Relaxed structures: Hg3In

Films of Hg3In with (100) faces were cut to different thicknesses. Each has the bulk's composition, and bare surfaces. Indices refer to the conventional cell of the ordered crystal (Pmmn). On the hexagonal axes of the simpler crystal in which In and Hg aren't told apart, (100) is of the type {0001}. The in-plane lattice was held at the bulk's, and all atoms relaxed.

The (100) surface of Hg3In (Pmmn), 5.7 Å film, relaxed in PBE (VASP):
8
Lattice="6.6259 0 0 0 5.84 0 0 0 15.8448" pbc="T T F"
Hg 0 1.462 6.141
Hg 1.698 4.381 6.527
Hg 4.928 4.381 6.527
In 3.313 1.458 6.565
Hg 1.615 1.459 9.318
Hg 5.011 1.459 9.318
In 0 4.382 9.28
Hg 3.313 4.378 9.703

The (100) surface of Hg3In (Pmmn), 8.5 Å film, relaxed in PBE (VASP):
12
Lattice="6.6259 0 0 0 5.84 0 0 0 18.6895" pbc="T T F"
Hg 0 1.948 6.157
Hg 1.652 4.89 6.255
Hg 4.974 4.89 6.255
In 3.313 1.995 6.585
Hg 1.638 0.978 9.345
Hg 4.987 0.978 9.345
In 0 3.815 9.345
Hg 3.313 3.949 9.345
In 3.313 1.995 12.104
Hg 1.652 4.89 12.434
Hg 4.974 4.89 12.434
Hg 0 1.948 12.533

The (100) surface of Hg3In (Pmmn), 11.4 Å film, relaxed in PBE (VASP):
16
Lattice="6.6259 0 0 0 5.84 0 0 0 21.5343" pbc="T T F"
Hg 0 1.841 6.34
Hg 1.666 4.799 6.313
Hg 4.959 4.799 6.313
In 3.313 1.935 6.666
In 0 3.67 9.237
Hg 1.659 0.753 9.325
Hg 4.967 0.753 9.325
Hg 3.313 3.698 9.438
Hg 0 2.142 12.097
Hg 1.654 5.087 12.209
Hg 4.972 5.087 12.209
In 3.313 2.17 12.297
In 0 3.905 14.868
Hg 1.646 1.041 15.221
Hg 4.979 1.041 15.221
Hg 3.313 3.999 15.194
